PtRh3CuAl3 (P4mm)

PtRh3CuAl3 was built from PtNi3CuAl3 (P4mm; itself made from PtNi3Al4 by substitution) by replacing Ni by Rh.

How was it computed?
VASP relaxed the cell in PBE, with PBE PAW potentials (Al, Cu, Rh_pv, Pt), a 500 eV cutoff, Gaussian smearing of 0.1 eV. A copy was also relaxed with the machine-learned potential PET-OMat-S.

Computing times, on virtual CPUs of a shared server
Method | k-points | One run
PBE (VASP) | 13×13×3 | 2 min on 2 CPUs
r2SCAN (VASP) | 13×13×3 | 9.3 min on 2 CPUs
PET-OMat-S | n/a | under 1 s on 1 CPU
One run is the wall time to compute the 8-atom cell from scratch, at fixed geometry with those k-points, plus any analysis of its bands, orbitals and charges, which differs between methods.

The density of states is a broadened average over interpolated bands, and can be 20% or more from the value at the Fermi level itself.

What does the calculation predict?
Property | Method and value
Formation energy (eV/atom) | PBE gives −0.853, PET-OMat-S gives −0.855
Volume per atom (Å³) | PBE gives 13.62, PET-OMat-S gives 13.60
Bulk modulus (GPa) | PET-OMat-S gives 188
Density of states at E_F (states/eV per atom) | PBE gives 0.24

It has no band gap in PBE.

What is known of its stability?
At 0 K, PET-OMat-S finds no imaginary vibration in a supercell of 32 atoms.

Where are the atoms?
The crystal is tetragonal (P4mm). Its primitive cell in POSCAR format:
PtRh3CuAl3
1.0
3.0141 0 0
0 3.0141 0
0 0 11.9978
Al Rh Cu Pt
3 3 1 1
Direct
0 0 0.1243
0 0 0.3772
0 0 0.6304
0.5 0.5 0.2512
0.5 0.5 0.4985
0.5 0.5 0.7443
0 0 0.871
0.5 0.5 0.0031